Relaxed structures: Sn2GeSiO8

Superlattices of Sn2GeSiO8 and Hf2GeSiO8 were built with (001) interfaces. Each has n planes of Sn and then n of Hf, and n was varied. Indices refer to the conventional cell of the ordered crystal (Cmmm). Each stands free: its atoms and lattice relaxed, so the two kinds of layer share one in-plane lattice. The two pure crystals are given unstrained, in the same structure.

HfSnGeSiO8 (Cmm2), 1 + 1 superlattice, relaxed in r2SCAN (VASP):
{"group": "Cmm2", "cell": {"a": 6.391, "b": 6.513, "c": 5.989}, "sites": [["Ge", "2b", 0, 0.5, 0.0001], ["Hf", "2a", 0, 0, 0.2553], ["O", "4d", 0.21, 0, 0.9999], ["O", "4d", 0.2219, 0, 0.498], ["O", "4e", 0, 0.3188, 0.7385], ["O", "4e", 0, 0.3193, 0.2634], ["Si", "2b", 0, 0.5, 0.5001], ["Sn", "2a", 0, 0, 0.7452]]}

HfSnGeSiO8 (Cmm2), 1 + 1 superlattice, relaxed in PBEsol (VASP):
{"group": "Cmm2", "cell": {"a": 6.41, "b": 6.519, "c": 5.995}, "sites": [["Ge", "2b", 0, 0.5, 0.0005], ["Hf", "2a", 0, 0, 0.2556], ["O", "4d", 0.2097, 0, 0.0007], ["O", "4d", 0.2217, 0, 0.4968], ["O", "4e", 0, 0.3189, 0.2637], ["O", "4e", 0, 0.319, 0.7383], ["Si", "2b", 0, 0.5, 0.4999], ["Sn", "2a", 0, 0, 0.7451]]}

HfSnGeSiO8 (Cmmm), 2 + 2 superlattice, relaxed in PBEsol (VASP):
{"group": "Cmmm", "cell": {"a": 6.393, "b": 6.521, "c": 12.016}, "sites": [["Ge", "4l", 0, 0.5, 0.2501], ["Hf", "4k", 0, 0, 0.3768], ["O", "4g", 0.2192, 0, 0], ["O", "4h", 0.2192, 0, 0.5], ["O", "8n", 0, 0.3186, 0.3818], ["O", "8n", 0, 0.3198, 0.1189], ["O", "8o", 0.21, 0, 0.2503], ["Si", "2b", 0, 0.5, 0], ["Si", "2c", 0, 0.5, 0.5], ["Sn", "4k", 0, 0, 0.1226]]}
